Mo3Al3Si2Ge (C2)

Mo3Al3Si2Ge was built from MoAlGe (P3212) by replacing 66.7% of the Ge by Si in an ordered pattern.

Method
r2SCAN: meta-GGA DFT (VASP), gave the structure
PBEsol: plane-wave DFT (VASP), relaxed for itself
PET-OMat-S: machine-learned potential, relaxed for itself

Computing times, on virtual CPUs of a shared server
Method | k-points | One run
r2SCAN (VASP) | 8×8×5 | 1.8 min on 8 CPUs
PBEsol (VASP) | 8×8×5 | 3.3 min on 2 CPUs
LAK (VASP) | 8×8×5 | 2.3 min on 8 CPUs
PET-OMat-S | n/a | under 1 s on 1 CPU
One run is the wall time to compute the 9-atom cell from scratch, at fixed geometry with those k-points, plus any analysis of its bands, orbitals and charges, which differs between methods.

The density of states is a broadened average over interpolated bands, and can be 20% or more from the value at the Fermi level itself.

Properties
Method | Formation energy (eV/atom) | Volume per atom (Å³) | Bulk modulus (GPa) | Density of states within 0.4 eV of E_F (states/eV per atom)
r2SCAN | −0.359 | 14.42 | n/a | 0.43
PBEsol | −0.408 | 14.31 | n/a | 0.46
PET-OMat-S | −0.351 | 14.66 | 166 | n/a

It has no band gap in r2SCAN, and the states at the Fermi level are mainly Mo d.

Stability
At 0 K, PET-OMat-S finds no imaginary vibration in a supercell of 72 atoms. Its r2SCAN energy of mixing from MoAlGe and MoAlSi in the P3212 structure is +3 meV/atom.

Structure
The crystal is monoclinic (C2). Its primitive cell in POSCAR format:
Mo3Al3Si2Ge
1.0
-2.379 4.1205 0.0103
-2.3833 -4.123 -0.0052
-0.0071 0.0124 6.6112
Al Si Ge Mo
3 2 1 3
Direct
0.6664 0.83 0.9971
0.1636 0.83 0.6695
0.1679 0.3359 0.3333
0.0097 0.5043 0.0007
0.4946 0.5043 0.666
0.4955 0.9911 0.3333
0.3424 0.1742 0.9973
0.8318 0.1742 0.6693
0.8281 0.6562 0.3333